Relaxed structures: HCl

Hydrostatic pressure was applied to HCl. The atoms and the lattice relaxed at each pressure.

HCl (Pnma), relaxed in HSE06+D3 (VASP) (doubtful: two programs disagree under rev-vdW-DF2):
{"group": "Pnma", "cell": {"a": 5.3, "b": 6.113, "c": 5.119}, "sites": [["Cl", "4c", 0.2461, 0.75, 0.0112], ["H", "4c", 0.0674, 0.75, 0.1829]]}

HCl (Pnma), relaxed in rev-vdW-DF2 (VASP) (doubtful: two programs disagree under rev-vdW-DF2):
{"group": "Pnma", "cell": {"a": 5.102, "b": 5.866, "c": 4.909}, "sites": [["Cl", "4c", 0.2472, 0.75, 0.0033], ["H", "4c", 0.0607, 0.75, 0.1887]]}

HCl (Pnma), relaxed in r2SCAN+D3(BJ) (VASP) (doubtful: two programs disagree under rev-vdW-DF2):
{"group": "Pnma", "cell": {"a": 5.108, "b": 5.779, "c": 4.945}, "sites": [["Cl", "4c", 0.2459, 0.75, 0.0038], ["H", "4c", 0.0623, 0.75, 0.1862]]}

HCl (Pnma), relaxed in LDA (GPAW):
{"group": "Pnma", "cell": {"a": 4.736, "b": 5.512, "c": 4.627}, "sites": [["Cl", "4c", 0.2484, 0.75, 0.0083], ["H", "4c", 0.0385, 0.75, 0.2128]]}

HCl (Pnma), at 1.5 GPa, relaxed in HSE06+D3 (VASP):
{"group": "Pnma", "cell": {"a": 5.071, "b": 5.684, "c": 4.751}, "sites": [["Cl", "4c", 0.2467, 0.75, 0.9975], ["H", "4c", 0.062, 0.75, 0.1862]]}

HCl (Pnma), at 1.5 GPa, relaxed in rev-vdW-DF2 (VASP):
{"group": "Pnma", "cell": {"a": 4.927, "b": 5.493, "c": 4.714}, "sites": [["Cl", "4c", 0.2476, 0.75, 0.996], ["H", "4c", 0.0556, 0.75, 0.1921]]}

HCl (Pnma), at 1.5 GPa, relaxed in r2SCAN+D3(BJ) (VASP):
{"group": "Pnma", "cell": {"a": 4.928, "b": 5.446, "c": 4.748}, "sites": [["Cl", "4c", 0.2468, 0.75, 0.9972], ["H", "4c", 0.0575, 0.75, 0.1899]]}

HCl (Pnma), at 1.5 GPa, relaxed in LDA (GPAW):
{"group": "Pnma", "cell": {"a": 4.658, "b": 5.286, "c": 4.503}, "sites": [["Cl", "4c", 0.2484, 0.75, 0.0025], ["H", "4c", 0.035, 0.75, 0.2153]]}

HCl (Pnma), at 3 GPa, relaxed in HSE06+D3 (VASP):
{"group": "Pnma", "cell": {"a": 4.94, "b": 5.462, "c": 4.612}, "sites": [["Cl", "4c", 0.2474, 0.75, 0.9928], ["H", "4c", 0.0586, 0.75, 0.1891]]}

HCl (Pnma), at 3 GPa, relaxed in rev-vdW-DF2 (VASP):
{"group": "Pnma", "cell": {"a": 4.824, "b": 5.299, "c": 4.607}, "sites": [["Cl", "4c", 0.2478, 0.75, 0.9925], ["H", "4c", 0.052, 0.75, 0.195]]}

HCl (Pnma), at 3 GPa, relaxed in r2SCAN+D3(BJ) (VASP):
{"group": "Pnma", "cell": {"a": 4.821, "b": 5.274, "c": 4.636}, "sites": [["Cl", "4c", 0.2473, 0.75, 0.9944], ["H", "4c", 0.0538, 0.75, 0.1932]]}

HCl (Pnma), at 3 GPa, relaxed in LDA (GPAW):
{"group": "Pnma", "cell": {"a": 4.598, "b": 5.145, "c": 4.425}, "sites": [["Cl", "4c", 0.2484, 0.75, 0.9991], ["H", "4c", 0.0321, 0.75, 0.218]]}

HCl (Pnma), at 6 GPa, relaxed in HSE06+D3 (VASP) (doubtful: two programs disagree under rev-vdW-DF2):
{"group": "Pnma", "cell": {"a": 4.764, "b": 5.182, "c": 4.472}, "sites": [["Cl", "4c", 0.2481, 0.75, 0.9882], ["H", "4c", 0.0529, 0.75, 0.1931]]}

HCl (Pnma), at 6 GPa, relaxed in rev-vdW-DF2 (VASP) (doubtful: two programs disagree under rev-vdW-DF2):
{"group": "Pnma", "cell": {"a": 4.685, "b": 5.066, "c": 4.471}, "sites": [["Cl", "4c", 0.248, 0.75, 0.9885], ["H", "4c", 0.0466, 0.75, 0.1998]]}

HCl (Pnma), at 6 GPa, relaxed in r2SCAN+D3(BJ) (VASP) (doubtful: two programs disagree under rev-vdW-DF2):
{"group": "Pnma", "cell": {"a": 4.68, "b": 5.062, "c": 4.495}, "sites": [["Cl", "4c", 0.2478, 0.75, 0.9913], ["H", "4c", 0.0483, 0.75, 0.1988]]}

HCl (Pnma), at 6 GPa, relaxed in LDA (GPAW):
{"group": "Pnma", "cell": {"a": 4.509, "b": 4.956, "c": 4.318}, "sites": [["Cl", "4c", 0.2486, 0.75, 0.9948], ["H", "4c", 0.0271, 0.75, 0.223]]}
